Tetragonal SrPbO3 from first principles

SrPbO3 was built from SrRuO3 (Cmcm) by replacing Ru by Pb, then relaxing it anew from a structure of space group I4/mcm.

We optimised the atoms and lattice with plane-wave PBE in VASP, keeping the symmetry. For comparison we relaxed it with the machine-learned potential SevenNet-0.

Computing times, on virtual CPUs of a shared server
Method | k-points | One run
PBE (VASP) | 6×6×6 | 4.5 min on 1 CPU
SevenNet-0 | n/a | under 1 s on 1 CPU
One run is the wall time to compute the 10-atom cell from scratch, at fixed geometry with those k-points, plus any analysis of its bands, orbitals and charges, which differs between methods.

A machine-learned potential finds that this structure, once disturbed, distorts and gains at least 25 meV per atom. Spin-orbit coupling is left out of the properties listed below, though the crystal holds Pb.

The crystal is tetragonal (I4/mcm). Its primitive cell in POSCAR format:
SrPbO3
1.0
-2.9667 2.9667 4.3735
2.9667 -2.9667 4.3735
2.9667 2.9667 -4.3735
O Sr Pb
6 2 2
Direct
0.326 0.826 0.152
0.826 0.674 0.5
0.174 0.326 0.5
0.674 0.174 0.848
0.25 0.25 0
0.75 0.75 0
0.75 0.25 0.5
0.25 0.75 0.5
0 0 0
0.5 0.5 0

Sr has 8 O at 2.63 to 2.97 Å; Pb has 6 O at 2.19 Å.

At 0 K, SevenNet-0 finds it unstable, with imaginary vibration at the zone centre (down to 124i cm⁻¹). In PBE another structure, of space group Imma, lies 24 meV/atom lower.

Band gap (eV): PBE gives 0.17
Formation energy (eV/atom): PBE gives −1.696, SevenNet-0 gives −1.735
Volume per atom (Å³): PBE gives 15.40, SevenNet-0 gives 15.39

The PBE gap is so narrow that the bands may be crossed or inverted.

A sample of this composition has been made, with a cell that fits Pnma (Ksepko et al., 2023).